Relaxed structures: Cd2HgTe3

In Cd2HgTe3, one Te atom in 15 (next to 4 Cd) was replaced by P or Bi. All runs used one cell of 30 atoms, in which the atoms and the lattice relaxed.

P substituting for Te (next to 4 Cd) in Cd2HgTe3 (I-4m2), 1 in 15, relaxed in PBEsol (VASP):
{"group": "I-4", "cell": {"a": 10.204, "c": 19.294}, "sites": [["Cd", "4e", 0, 0, 0.1664], ["Cd", "8g", 0.0905, 0.321, 0.3238], ["Cd", "8g", 0.0999, 0.2988, 0.6667], ["Hg", "2b", 0, 0, 0.5], ["Hg", "8g", 0.1021, 0.298, 0.0009], ["P", "2c", 0, 0.5, 0.25], ["Te", "4f", 0, 0.5, 0.5832], ["Te", "8g", 0.0949, 0.7981, 0.4145], ["Te", "8g", 0.1011, 0.796, 0.0852], ["Te", "8g", 0.1043, 0.8017, 0.7488]]}

Bi substituting for Te (next to 4 Cd) in Cd2HgTe3 (I-4m2), 1 in 15, spin-polarized, relaxed in PBEsol (VASP):
{"group": "I-4", "cell": {"a": 10.296, "c": 19.473}, "sites": [["Bi", "2c", 0, 0.5, 0.25], ["Cd", "4e", 0, 0, 0.1657], ["Cd", "8g", 0.1002, 0.298, 0.3314], ["Cd", "8g", 0.1033, 0.3023, 0.6662], ["Hg", "2b", 0, 0, 0.5], ["Hg", "8g", 0.098, 0.2998, 0.0019], ["Te", "4f", 0, 0.5, 0.5828], ["Te", "8g", 0.0948, 0.7997, 0.7497], ["Te", "8g", 0.0999, 0.8003, 0.4164], ["Te", "8g", 0.1035, 0.8003, 0.0836]]}
